Relaxed structures: Ta5Si3N

One point defect at a time was put into Ta5Si3N: Si vacancy; Ta vacancy (8-fold site); Ta vacancy (17-fold site). The perfect cell has 36 atoms. Its lattice was held, and the atoms relaxed.

Ta5Si3N (P63/mcm), relaxed in r2SCAN:
{"group": "P6_3/mcm", "cell": {"a": 7.437, "c": 5.376}, "sites": [["N", "2b", 0, 0, 0], ["Si", "6g", 0, 0.4052, 0.25], ["Ta", "4d", "1/3", "2/3", 0], ["Ta", "6g", 0, 0.235, 0.75]]}

Ta5Si3N (P63/mcm), relaxed in PBEsol:
{"group": "P6_3/mcm", "cell": {"a": 7.415, "c": 5.352}, "sites": [["N", "2b", 0, 0, 0], ["Si", "6g", 0, 0.4055, 0.75], ["Ta", "4d", "1/3", "2/3", 0], ["Ta", "6g", 0, 0.2346, 0.25]]}

A neutral Si vacancy in Ta5Si3N (P63/mcm), 36-atom cell, relaxed in r2SCAN:
{"group": "Amm2", "cell": {"a": 10.753, "b": 12.882, "c": 7.437}, "sites": [["N", "4c", 0.1244, 0, 0.0044], ["N", "4c", 0.3754, 0, 0.9994], ["Si", "2b", 0.5, 0, 0.4063], ["Si", "4c", 0.2498, 0, 0.5965], ["Si", "4d", 0, 0.203, 0.7983], ["Si", "4e", 0.5, 0.2027, 0.7963], ["Si", "8f", 0.2442, 0.2036, 0.2009], ["Ta", "2a", 0, 0, 0.7695], ["Ta", "2b", 0.5, 0, 0.7631], ["Ta", "4c", 0.251, 0, 0.2356], ["Ta", "4d", 0, 0.1204, 0.1168], ["Ta", "4e", 0.5, 0.1174, 0.1179], ["Ta", "8f", 0.1233, 0.159, 0.4976], ["Ta", "8f", 0.2519, 0.1177, 0.8838], ["Ta", "8f", 0.3741, 0.1672, 0.4989]]}

A neutral Si vacancy in Ta5Si3N (P63/mcm), 36-atom cell, relaxed in PBEsol:
{"group": "Amm2", "cell": {"a": 10.703, "b": 12.843, "c": 7.415}, "sites": [["N", "4c", 0.1245, 0, 0.0004], ["N", "4c", 0.3753, 0, 0.9965], ["Si", "2a", 0, 0, 0.5936], ["Si", "4c", 0.2494, 0, 0.4035], ["Si", "4d", 0, 0.2028, 0.2039], ["Si", "4e", 0.5, 0.2032, 0.2014], ["Si", "8f", 0.2562, 0.2037, 0.799], ["Ta", "2a", 0, 0, 0.2363], ["Ta", "2b", 0.5, 0, 0.2306], ["Ta", "4c", 0.2488, 0, 0.765], ["Ta", "4d", 0, 0.1171, 0.8824], ["Ta", "4e", 0.5, 0.1193, 0.8827], ["Ta", "8f", 0.1261, 0.1674, 0.5013], ["Ta", "8f", 0.2483, 0.1173, 0.1159], ["Ta", "8f", 0.3768, 0.1587, 0.5022]]}

A neutral Ta vacancy (8-fold site) in Ta5Si3N (P63/mcm), 36-atom cell, relaxed in r2SCAN:
{"group": "P312", "cell": {"a": 7.437, "c": 10.753}, "sites": [["N", "1a", 0, 0, 0], ["N", "1b", 0, 0, 0.5], ["N", "2g", 0, 0, 0.2507], ["Si", "6l", 0.0018, 0.4071, 0.3736], ["Si", "6l", 0.0113, 0.4144, 0.8865], ["Ta", "1d", "1/3", "2/3", 0.5], ["Ta", "1e", "2/3", "1/3", 0], ["Ta", "1f", "2/3", "1/3", 0.5], ["Ta", "2h", "1/3", "2/3", 0.2401], ["Ta", "2i", "2/3", "1/3", 0.2485], ["Ta", "6l", 0.2362, 0.0016, 0.1259], ["Ta", "6l", 0.2363, 0.0016, 0.6243]]}

A neutral Ta vacancy (8-fold site) in Ta5Si3N (P63/mcm), 36-atom cell, relaxed in PBEsol:
{"group": "P312", "cell": {"a": 7.415, "c": 10.703}, "sites": [["N", "1a", 0, 0, 0], ["N", "1b", 0, 0, 0.5], ["N", "2g", 0, 0, 0.2508], ["Si", "6l", 0.0018, 0.4074, 0.3734], ["Si", "6l", 0.0123, 0.4151, 0.8872], ["Ta", "1d", "1/3", "2/3", 0.5], ["Ta", "1e", "2/3", "1/3", 0], ["Ta", "1f", "2/3", "1/3", 0.5], ["Ta", "2h", "1/3", "2/3", 0.2402], ["Ta", "2i", "2/3", "1/3", 0.2482], ["Ta", "6l", 0.2357, 0.0017, 0.6242], ["Ta", "6l", 0.2359, 0.0026, 0.1261]]}

A neutral Ta vacancy (17-fold site) in Ta5Si3N (P63/mcm), 36-atom cell, relaxed in r2SCAN:
{"group": "Amm2", "cell": {"a": 10.753, "b": 12.882, "c": 7.437}, "sites": [["N", "4c", 0.1286, 0, 0.0141], ["N", "4c", 0.3747, 0, 0.998], ["Si", "2a", 0, 0, 0.4206], ["Si", "2b", 0.5, 0, 0.4042], ["Si", "4c", 0.2436, 0, 0.5959], ["Si", "4d", 0, 0.1954, 0.7906], ["Si", "4e", 0.5, 0.2028, 0.7967], ["Si", "8f", 0.2514, 0.203, 0.2019], ["Ta", "2b", 0.5, 0, 0.7643], ["Ta", "4c", 0.2549, 0, 0.2378], ["Ta", "4d", 0, 0.1129, 0.1154], ["Ta", "4e", 0.5, 0.1179, 0.1149], ["Ta", "8f", 0.1247, 0.1693, 0.4955], ["Ta", "8f", 0.2438, 0.117, 0.8823], ["Ta", "8f", 0.3751, 0.1662, 0.4998]]}

A neutral Ta vacancy (17-fold site) in Ta5Si3N (P63/mcm), 36-atom cell, relaxed in PBEsol:
{"group": "Amm2", "cell": {"a": 10.703, "b": 12.843, "c": 7.415}, "sites": [["N", "4c", 0.1253, 0, 0.0018], ["N", "4c", 0.3717, 0, 0.9871], ["Si", "2a", 0, 0, 0.5955], ["Si", "2b", 0.5, 0, 0.5779], ["Si", "4c", 0.2575, 0, 0.4042], ["Si", "4d", 0, 0.2029, 0.2034], ["Si", "4e", 0.5, 0.1946, 0.2092], ["Si", "8f", 0.2487, 0.2031, 0.7981], ["Ta", "2a", 0, 0, 0.2354], ["Ta", "4c", 0.2454, 0, 0.7628], ["Ta", "4d", 0, 0.1176, 0.8852], ["Ta", "4e", 0.5, 0.1128, 0.8843], ["Ta", "8f", 0.125, 0.1661, 0.5001], ["Ta", "8f", 0.2553, 0.1166, 0.117], ["Ta", "8f", 0.3755, 0.1697, 0.505]]}
